CdSnBe2Te4 (C2)

This crystal was derived from CdSnZn2Te4 (I-4; itself made from CdZnTe2 by substitution) by replacing Zn by Be.

PBEsol: plane-wave DFT (VASP), gave the structure
HSE06: hybrid DFT (VASP), at the PBEsol geometry
PET-MAD-S 1.6: machine-learned potential, relaxed for itself
LDA: plane-wave DFT (GPAW), relaxed for itself

Computing times, on virtual CPUs of a shared AMD EPYC server
Method | k-points | One run
PBEsol (VASP) | 5×5×6 | not given
LDA (GPAW) | 5×5×6 | 2.9 min on 2 CPUs
HSE06 (VASP) | 3×3×3 | not given
PET-MAD-S 1.6 | n/a | 1 s on 1 CPU
One run is the wall time to compute the 8-atom cell from scratch, at fixed geometry with those k-points, plus any analysis of its bands, orbitals and charges, which differs between methods. Semilocal runs correct the energies, forces and stresses of HSE06 (VASP) for a coarse k-mesh, and a single run's time leaves them out.

The cell's proportions changed by 29% as it relaxed. Spin-orbit coupling is left out of the properties listed below, though the crystal holds Te. Optical values are for the mean permittivity over polarisations, from direct transitions, broadened by 0.1 eV or more, and lack excitons, local fields and phonons. They have a k-mesh of their own (8×8×10), which can leave them a few per cent off. For HSE06 they come from the transitions of PBEsol, all moved by the difference between the direct gaps, which can jump by a few tenths of an eV where that gap changes its k-point or its bands. The onset of absorption is not the band gap. In tests on known crystals, it was typically 23% too low in PBEsol and 8% too low in r2SCAN, but 9% too high with the hybrid HSE06. In tests on known crystals, the index and extinction at 193 nm were typically 0.1 off, and at times 0.6. A method whose gap is too narrow can find absorption in a crystal that is really transparent at that wavelength. The HSE06 k-mesh is coarse, which can put its gap about 0.05 eV off. A review of the runs doubts the onset of strong absorption (10 per μm) from HSE06 (VASP), as the result may have an error that comes from the set-up or the analysis.

Property | PBEsol | HSE06 | PET-MAD-S 1.6 | LDA
Band gap (eV) | 0.27 | 0.82 | n/a | 0.19
Formation energy (eV/atom) | −0.202 | n/a | −0.322 | −0.198
Volume per atom (Å³) | 27.60 | n/a | 28.95 | 26.50
Onset of strong absorption (10 per μm), in eV | 1.51 | 1.79 | n/a | n/a
Reflectance at 589 nm (%) | 38.9 | 43.7 | n/a | n/a
Refractive index at 589 nm | 3.77 | 4.67 | n/a | n/a
Extinction coefficient at 193 nm | 2.35 | 2.49 | n/a | n/a

At 0 K, PBEsol finds no imaginary vibration at the zone centre.

The crystal is monoclinic (C2). Its primitive cell in POSCAR format:
CdSnBe2Te4
1.0
-3.0361 -2.9816 -5.2152
-3.0361 -2.9816 5.2152
-0.5075 6.474 0
Be Cd Sn Te
2 1 1 4
Direct
0.7483 0.2517 0.5
0.002 0.998 0
0.2473 0.7527 0.5
0.4549 0.5451 0
0.8843 0.6088 0.9504
0.3912 0.1157 0.0496
0.0661 0.294 0.4138
0.706 0.9339 0.5862

Be has 4 Te at 2.40 to 2.53 Å; Cd has 4 Te at 2.80 to 2.97 Å; Sn has 4 Te at 3.00 to 3.02 Å.